Crystal record: Zr3Si2Ge (C2/c)

Zr3Si2Ge was derived from ZrSi (Cmcm) by replacing 33.3% of the Si by Ge in an ordered pattern.

r2SCAN: meta-GGA DFT (VASP), gave the structure
PBEsol: plane-wave DFT (VASP), relaxed for itself
PET-OMAD-S: machine-learned potential, relaxed for itself

Computing times, on virtual CPUs of a shared Intel Xeon server
Method | k-points | One run
r2SCAN (VASP) | 7×5×5 | not given
r2SCAN (GPAW) | 7×5×5 | 8.6 min on 8 CPUs
PBEsol (VASP) | 7×5×5 | not given
TPSS (VASP) | 7×5×5 | not given
mBEEF (VASP) | 7×5×5 | not given
PET-OMAD-S | n/a | under 1 s on 1 CPU
One run is the wall time to compute the 12-atom cell from scratch, at fixed geometry with those k-points, plus any analysis of its bands, orbitals and charges, which differs between methods.

The density of states is a broadened average over interpolated bands, and can be 20% or more from the value at the Fermi level itself.

The crystal is monoclinic (C2/c). Its primitive cell in POSCAR format:
Zr3Si2Ge
1.0
-3.7928 0 3.7932
1.8943 -5.0019 3.7911
1.8943 5.0019 3.7911
Ge Si Zr
2 4 6
Direct
0.75 0.3322 0.1678
0.25 0.6678 0.8322
0.0819 0.6615 0.5005
0.4181 0.9995 0.8385
0.9181 0.3385 0.4995
0.5819 0.0005 0.1615
0.75 0.6075 0.8925
0.0822 0.9398 0.2319
0.4178 0.2681 0.5602
0.9178 0.0602 0.7681
0.25 0.3925 0.1075
0.5822 0.7319 0.4398

At 0 K, PET-OMAD-S finds no imaginary vibration in a supercell of 24 atoms. Its r2SCAN energy of mixing from ZrSi and ZrGe in the Cmcm structure is +7 meV/atom.

Method | Formation energy (eV/atom) | Volume per atom (Å³) | Bulk modulus (GPa) | Density of states within 0.4 eV of E_F (states/eV per atom)
r2SCAN | −0.937 | 17.98 | n/a | 0.33
PBEsol | −0.975 | 17.60 | n/a | 0.35
PET-OMAD-S | −0.983 | 17.63 | 131 | n/a

It has no band gap in r2SCAN, and the states at the Fermi level are mainly Zr d.